Relaxed structures: Mn2Ag2AlS6

The outermost plane of S on both faces of a (010) film of Mn2Ag2AlS6 was replaced by O, Se or Te. The film has 22 atoms in its cell. They relaxed, at the in-plane lattice that an earlier step gave it.

A (010) film of Mn2Ag2AlS6, about 10 Å thick (on the ordered crystal's own axes), spin-polarized, relaxed in PBEsol:
22
Lattice="7.5409 0 0 -1.7313 5.5547 0 0 0 21.7937" pbc="T T F"
S 4.473 2.058 6.566
S 1.337 3.497 6.566
Ag -0.866 2.777 7.041
Mn 3.77 0 7.088
Al 2.905 2.777 8.155
S 2.138 0.534 8.487
S 3.672 5.021 8.487
Mn 3.77 0 10.042
S 4.385 2.236 10.05
Ag -0.866 2.777 10.066
S 1.425 3.319 10.05
Ag 0 0 11.728
S 2.29 0.541 11.743
S 3.519 5.013 11.743
Mn 2.905 2.777 11.751
S 4.537 2.244 13.307
S 1.272 3.311 13.307
Al 3.77 0 13.639
Mn 2.905 2.777 14.706
Ag 0 0 14.753
S 2.202 0.719 15.228
S 3.607 4.835 15.228

A (010) film of Mn2Ag2AlS6, about 10 Å thick (on the ordered crystal's own axes), with O for the outermost S, spin-polarized, relaxed in PBEsol:
22
Lattice="7.5409 0 0 -1.7313 5.5547 0 0 0 21.6624" pbc="T T F"
O 3.946 1.744 6.654
O 1.863 3.811 6.654
Mn 3.77 0 6.981
Al 2.905 2.777 7.64
S 2.223 0.582 8.474
S 3.586 4.973 8.474
Ag 0 0 8.699
S 4.393 2.204 9.937
S 1.417 3.35 9.937
Mn 3.77 0 10.114
Ag -0.866 2.777 10.142
Ag 0 0 11.52
Mn 2.905 2.777 11.548
S 2.283 0.573 11.725
S 3.527 4.982 11.725
Ag -0.866 2.777 12.963
S 4.452 2.196 13.189
S 1.357 3.359 13.189
Al 3.77 0 14.023
Mn 2.905 2.777 14.681
O 2.729 1.033 15.009
O 3.081 4.521 15.009

A (010) film of Mn2Ag2AlS6, about 10 Å thick (on the ordered crystal's own axes), with Se for the outermost S, spin-polarized, relaxed in PBEsol:
22
Lattice="7.5409 0 0 -1.7313 5.5547 0 0 0 21.6624" pbc="T T F"
Se 4.453 2.032 6.313
Se 1.357 3.522 6.313
Ag -0.866 2.777 7.091
Mn 3.77 0 7.211
Al 2.905 2.777 8.154
S 2.093 0.472 8.472
S 3.717 5.083 8.472
Mn 3.77 0 9.924
S 4.368 2.247 9.999
Ag -0.866 2.777 10.033
S 1.442 3.308 9.999
Ag 0 0 11.629
S 2.307 0.531 11.664
Mn 2.905 2.777 11.739
S 3.502 5.024 11.664
S 4.582 2.305 13.19
S 1.227 3.25 13.19
Al 3.77 0 13.508
Mn 2.905 2.777 14.451
Ag 0 0 14.571
Se 2.223 0.745 15.35
Se 3.587 4.81 15.35

A (010) film of Mn2Ag2AlS6, about 10 Å thick (on the ordered crystal's own axes), with Te for the outermost S, spin-polarized, relaxed in PBEsol:
22
Lattice="7.5409 0 0 -1.7313 5.5547 0 0 0 21.6624" pbc="T T F"
Te 4.473 2.011 6.028
Te 1.336 3.544 6.028
Mn 3.77 0 7.319
Ag -0.866 2.777 7.305
Al 2.905 2.777 8.205
S 2.059 0.508 8.506
S 3.75 5.047 8.506
Mn 3.77 0 9.932
S 4.377 2.228 9.998
S 1.432 3.327 9.998
Ag -0.866 2.777 10.138
Ag 0 0 11.524
S 2.298 0.55 11.665
Mn 2.905 2.777 11.73
S 3.512 5.005 11.665
S 4.616 2.269 13.156
S 1.194 3.285 13.156
Al 3.77 0 13.458
Mn 2.905 2.777 14.344
Ag 0 0 14.357
Te 2.202 0.766 15.635
Te 3.607 4.789 15.635
